Relaxed structures: Cd3S2Se

In Cd3S2Se, one Se atom in 4 (site 2 of 2) was replaced by Cl, As or Sb. All runs used one cell of 24 atoms, in which the atoms and the lattice relaxed.

Cd3S2Se (R3), relaxed in r2SCAN (VASP):
{"group": "R3", "cell": {"a": 7.317, "c": 20.635}, "sites": [["Cd", "3a", 0, 0, 0.3323], ["Cd", "3a", 0, 0, 0.6611], ["Cd", "3a", 0, 0, 0.9999], ["Cd", "9b", 0.0119, 0.6699, 0.8358], ["S", "3a", 0, 0, 0.1244], ["S", "9b", 0.0001, 0.6638, 0.6261], ["Se", "3a", 0, 0, 0.4605], ["Se", "3a", 0, 0, 0.7902]]}

Cd3S2Se (R3), relaxed in PBEsol (VASP):
{"group": "R3", "cell": {"a": 7.253, "c": 20.473}, "sites": [["Cd", "3a", 0, 0, 0.3323], ["Cd", "3a", 0, 0, 0.6609], ["Cd", "3a", 0, 0, 0.9999], ["Cd", "9b", 0.0122, 0.6702, 0.8359], ["S", "3a", 0, 0, 0.1244], ["S", "9b", 0.0001, 0.6637, 0.6261], ["Se", "3a", 0, 0, 0.4606], ["Se", "3a", 0, 0, 0.7899]]}

Cd3S2Se (R3), relaxed in vdW-DF2 (VASP):
{"group": "R3", "cell": {"a": 7.554, "c": 21.416}, "sites": [["Cd", "3a", 0, 0, 0.0002], ["Cd", "3a", 0, 0, 0.3324], ["Cd", "3a", 0, 0, 0.6615], ["Cd", "9b", 0.0121, 0.6698, 0.836], ["S", "3a", 0, 0, 0.1243], ["S", "9b", 0.0001, 0.6638, 0.6258], ["Se", "3a", 0, 0, 0.4602], ["Se", "3a", 0, 0, 0.7901]]}

Cd3S2Se (R3), relaxed in LDA (SIESTA):
{"group": "R3", "cell": {"a": 7.18, "c": 20.277}, "sites": [["Cd", "3a", 0, 0, 0.3322], ["Cd", "3a", 0, 0, 0.6605], ["Cd", "3a", 0, 0, 0.9999], ["Cd", "9b", 0.0135, 0.6704, 0.8362], ["S", "3a", 0, 0, 0.1241], ["S", "9b", 0.0001, 0.6636, 0.6261], ["Se", "3a", 0, 0, 0.4606], ["Se", "3a", 0, 0, 0.7897]]}

Cl substituting for Se (site 2 of 2) in Cd3S2Se (R3), 1 in 4, relaxed in r2SCAN (VASP):
24
Lattice="3.6725 6.361 0 7.345 0 0 -3.6725 2.1203 -13.8553" pbc="T T T"
S 3.673 2.12 -11.298
Cl 0 4.241 -11.286
Se 3.673 6.361 -11.266
Cd 1.346 2.046 -10.281
Cd 4.771 4.172 -10.281
Cd 1.227 6.504 -10.281
S 1.225 2.15 -7.763
S 4.922 4.225 -7.763
S 1.198 6.347 -7.763
Cd 3.673 6.361 -7.013
Cd 3.673 2.12 -6.937
Cd 7.345 4.241 -6.883
Se 3.673 2.12 -4.281
S 7.345 4.241 -4.316
Se 3.673 6.361 -4.347
Cd 1.172 2.172 -3.414
Cd 4.968 4.26 -3.414
Cd 8.551 6.289 -3.414
S 1.205 2.117 -0.837
S 4.903 4.259 -0.837
S 8.582 6.346 -0.837
Cd 3.673 2.12 -0.289
Cd 7.345 4.241 -0.082
Cd 3.673 6.361 -0.037

Cl substituting for Se (site 2 of 2) in Cd3S2Se (R3), 1 in 4, relaxed in PBEsol (VASP):
24
Lattice="3.6403 6.3052 0 7.2806 0 0 -3.6403 2.1017 -13.7412" pbc="T T T"
S 3.64 2.102 -11.208
Cl 0 4.203 -11.197
Se 3.64 6.305 -11.175
Cd 1.334 2.032 -10.196
Cd 4.733 4.134 -10.196
Cd 1.213 6.444 -10.196
S 1.214 2.132 -7.699
S 4.88 4.188 -7.699
S 1.187 6.29 -7.699
Cd 3.64 6.305 -6.959
Cd 3.64 2.102 -6.884
Cd 7.281 4.203 -6.826
S 7.281 4.203 -4.281
Se 3.64 6.305 -4.314
Se 3.64 2.102 -4.25
Cd 1.162 2.154 -3.382
Cd 4.925 4.222 -3.382
Cd 8.474 6.234 -3.382
S 1.194 2.098 -0.829
S 4.86 4.222 -0.829
S 8.507 6.29 -0.829
Cd 3.64 2.102 -0.276
Cd 7.281 4.203 -0.083
Cd 3.64 6.305 -0.038

Cl substituting for Se (site 2 of 2) in Cd3S2Se (R3), 1 in 4, relaxed in vdW-DF2 (VASP):
24
Lattice="3.7906 6.5655 0 7.5812 0 0 -3.7906 2.1885 -14.3831" pbc="T T T"
S 3.791 2.188 -11.73
Cl 0 4.377 -11.709
Se 3.791 6.565 -11.705
Cd 1.397 2.098 -10.662
Cd 4.909 4.306 -10.662
Cd 1.275 6.726 -10.662
S 1.266 2.216 -8.07
S 5.077 4.361 -8.07
S 1.238 6.553 -8.07
Cd 3.791 6.565 -7.264
Cd 3.791 2.188 -7.195
Cd 7.581 4.377 -7.157
Se 3.791 2.188 -4.454
S 7.581 4.377 -4.496
Se 3.791 6.565 -4.511
Cd 1.209 2.249 -3.543
Cd 5.133 4.394 -3.543
Cd 8.82 6.488 -3.543
S 1.248 2.185 -0.874
S 5.059 4.393 -0.874
S 8.856 6.553 -0.874
Cd 3.791 2.188 -0.271
Cd 7.581 4.377 -0.087
Cd 3.791 6.565 -0.036

Cl substituting for Se (site 2 of 2) in Cd3S2Se (R3), 1 in 4, relaxed in LDA (SIESTA):
24
Lattice="3.6043 6.2428 0 7.2085 0 0 -3.6043 2.0809 -13.5954" pbc="T T T"
S 3.604 2.081 -11.094
Cl 0 4.162 -11.095
Se 3.604 6.243 -11.05
Cd 1.319 2.035 -10.093
Cd 4.708 4.083 -10.093
Cd 1.182 6.367 -10.093
S 1.2 2.113 -7.613
S 4.834 4.147 -7.613
S 1.174 6.226 -7.613
Cd 3.604 6.243 -6.9
Cd 3.604 2.081 -6.826
Cd 7.209 4.162 -6.749
Se 3.604 6.243 -4.275
Se 3.604 2.081 -4.209
S 7.209 4.162 -4.233
Cd 1.149 2.136 -3.34
Cd 4.88 4.18 -3.34
Cd 8.388 6.17 -3.34
S 1.182 2.077 -0.819
S 4.812 4.18 -0.819
S 8.423 6.228 -0.819
Cd 3.604 2.081 -0.246
Cd 7.209 4.162 -0.079
Cd 3.604 6.243 -0.039

As substituting for Se (site 2 of 2) in Cd3S2Se (R3), 1 in 4, relaxed in r2SCAN (VASP):
24
Lattice="3.6389 6.3028 0 7.2778 0 0 -3.6389 2.1009 -13.8831" pbc="T T T"
Cd 3.639 2.101 -13.881
As 0 4.202 -11.372
S 3.639 2.101 -11.28
Se 3.639 6.303 -11.235
Cd 1.259 2.179 -10.34
Cd 4.897 4.123 -10.34
Cd 1.122 6.303 -10.34
S 1.229 2.113 -7.788
S 4.854 4.182 -7.788
S 1.195 6.311 -7.788
Cd 3.639 6.303 -7.038
Cd 3.639 2.101 -6.934
Cd 0 4.202 -6.94
S 7.278 4.202 -4.373
Se 3.639 6.303 -4.384
Se 3.639 2.101 -4.294
Cd 1.151 2.157 -3.414
Cd 4.932 4.228 -3.414
Cd 8.473 6.221 -3.414
S 1.181 2.1 -0.871
S 4.867 4.23 -0.871
S 8.508 6.275 -0.871
Cd 3.639 2.101 -0.081
Cd 7.278 4.202 -0.025

As substituting for Se (site 2 of 2) in Cd3S2Se (R3), 1 in 4, relaxed in PBEsol (VASP):
24
Lattice="3.6058 6.2455 0 7.2117 0 0 -3.6058 2.0818 -13.7723" pbc="T T T"
Cd 3.606 2.082 -13.767
As 0 4.164 -11.286
S 3.606 2.082 -11.193
Se 3.606 6.245 -11.145
Cd 1.25 2.158 -10.255
Cd 4.85 4.083 -10.255
Cd 1.111 6.249 -10.255
S 1.219 2.094 -7.727
S 4.81 4.143 -7.727
S 1.183 6.254 -7.727
Cd 3.606 6.245 -6.987
Cd 3.606 2.082 -6.875
Cd 0 4.164 -6.887
Se 3.606 6.245 -4.354
Se 3.606 2.082 -4.256
S 7.212 4.164 -4.343
Cd 1.137 2.139 -3.383
Cd 4.89 4.192 -3.383
Cd 8.397 6.16 -3.383
S 1.17 2.081 -0.863
S 4.823 4.192 -0.863
S 8.43 6.218 -0.863
Cd 3.606 2.082 -0.088
Cd 7.212 4.164 -0.021

As substituting for Se (site 2 of 2) in Cd3S2Se (R3), 1 in 4, relaxed in vdW-DF2 (VASP):
24
Lattice="3.7629 6.5175 0 7.5258 0 0 -3.7629 2.1725 -14.4005" pbc="T T T"
As 0 4.345 -11.797
S 3.763 2.172 -11.709
Se 3.763 6.517 -11.668
Cd 1.306 2.252 -10.715
Cd 5.06 4.26 -10.715
Cd 1.16 6.523 -10.715
S 1.269 2.187 -8.077
S 5.022 4.325 -8.077
S 1.234 6.524 -8.077
Cd 3.763 6.517 -7.295
Cd 3.763 2.172 -7.19
Cd 7.526 4.345 -7.182
Se 3.763 2.172 -4.458
S 7.526 4.345 -4.529
Se 3.763 6.517 -4.547
Cd 1.19 2.231 -3.54
Cd 5.1 4.371 -3.54
Cd 8.762 6.433 -3.54
S 1.22 2.171 -0.911
S 5.033 4.375 -0.911
S 8.798 6.489 -0.911
Cd 3.763 2.172 -0.083
Cd 7.526 4.345 -0.038
Cd 3.763 6.517 -0.006

As substituting for Se (site 2 of 2) in Cd3S2Se (R3), 1 in 4, relaxed in LDA (SIESTA):
24
Lattice="3.5686 6.1811 0 7.1373 0 0 -3.5686 2.0604 -13.6509" pbc="T T T"
Cd 3.569 2.06 -13.64
As 0 4.121 -11.199
S 3.569 2.06 -11.098
Se 3.569 6.181 -11.041
Cd 1.242 2.144 -10.159
Cd 4.804 4.033 -10.159
Cd 1.091 6.185 -10.159
S 1.208 2.074 -7.659
S 4.761 4.098 -7.659
S 1.169 6.19 -7.659
Cd 3.569 6.181 -6.937
Cd 3.569 2.06 -6.814
Cd 0 4.121 -6.829
S 7.137 4.121 -4.312
Se 3.569 6.181 -4.325
Se 3.569 2.06 -4.214
Cd 1.117 2.123 -3.347
Cd 4.849 4.152 -3.347
Cd 8.309 6.087 -3.347
S 1.156 2.059 -0.855
S 4.774 4.15 -0.855
S 8.344 6.153 -0.855
Cd 3.569 2.06 -0.099
Cd 7.137 4.121 -0.017

Sb substituting for Se (site 2 of 2) in Cd3S2Se (R3), 1 in 4, spin-polarized, relaxed in r2SCAN (VASP):
24
Lattice="3.6585 6.3367 0 7.317 0 0 -3.6585 2.1122 -13.9886" pbc="T T T"
Sb 0 4.224 -11.484
S 3.658 2.112 -11.39
Se 3.658 6.337 -11.343
Cd 1.332 2.078 -10.344
Cd 4.793 4.144 -10.344
Cd 1.193 6.451 -10.344
S 1.25 2.109 -7.801
S 4.86 4.2 -7.801
S 1.207 6.365 -7.801
Cd 3.658 6.337 -7.052
Cd 0 4.224 -7.023
Cd 3.658 2.112 -6.915
S 7.317 4.224 -4.445
Se 3.658 6.337 -4.408
Se 3.658 2.112 -4.279
Cd 1.136 2.179 -3.461
Cd 4.978 4.264 -3.461
Cd 8.52 6.23 -3.461
S 1.16 2.114 -0.918
S 4.909 4.275 -0.918
S 8.565 6.285 -0.918
Cd 3.658 2.112 -0.248
Cd 7.317 4.224 -0.043
Cd 3.658 6.337 -0.018

Sb substituting for Se (site 2 of 2) in Cd3S2Se (R3), 1 in 4, spin-polarized, relaxed in PBEsol (VASP):
24
Lattice="3.6237 6.2765 0 7.2475 0 0 -3.6237 2.0922 -13.8757" pbc="T T T"
Sb 0 4.184 -11.392
S 3.624 2.092 -11.301
Se 3.624 6.277 -11.251
Cd 1.319 2.064 -10.261
Cd 4.752 4.102 -10.261
Cd 1.177 6.387 -10.261
S 1.239 2.089 -7.74
S 4.813 4.159 -7.74
S 1.195 6.306 -7.74
Cd 0 4.184 -6.972
Cd 3.624 6.277 -7
Cd 3.624 2.092 -6.857
S 7.247 4.184 -4.415
Se 3.624 6.277 -4.375
Se 3.624 2.092 -4.241
Cd 1.122 2.161 -3.43
Cd 4.934 4.225 -3.43
Cd 8.439 6.168 -3.43
S 1.151 2.094 -0.908
S 4.861 4.233 -0.908
S 8.483 6.226 -0.908
Cd 3.624 2.092 -0.244
Cd 7.247 4.184 -0.04
Cd 3.624 6.277 -0.016

Sb substituting for Se (site 2 of 2) in Cd3S2Se (R3), 1 in 4, spin-polarized, relaxed in vdW-DF2 (VASP):
24
Lattice="3.7829 6.5522 0 7.5658 0 0 -3.7829 2.1841 -14.5045" pbc="T T T"
Sb 0 4.368 -11.895
S 3.783 2.184 -11.815
Se 3.783 6.552 -11.773
Cd 1.376 2.156 -10.728
Cd 4.962 4.282 -10.728
Cd 1.227 6.666 -10.728
S 1.29 2.181 -8.092
S 5.027 4.344 -8.092
S 1.249 6.579 -8.092
Cd 0 4.368 -7.264
Cd 3.783 6.552 -7.305
Cd 3.783 2.184 -7.178
S 7.566 4.368 -4.598
Se 3.783 6.552 -4.568
Se 3.783 2.184 -4.45
Cd 1.177 2.254 -3.586
Cd 5.146 4.406 -3.586
Cd 8.809 6.445 -3.586
S 1.202 2.186 -0.955
S 5.075 4.418 -0.955
S 8.855 6.501 -0.955
Cd 3.783 2.184 -0.227
Cd 7.566 4.368 -0.058
Cd 3.783 6.552 -0.031
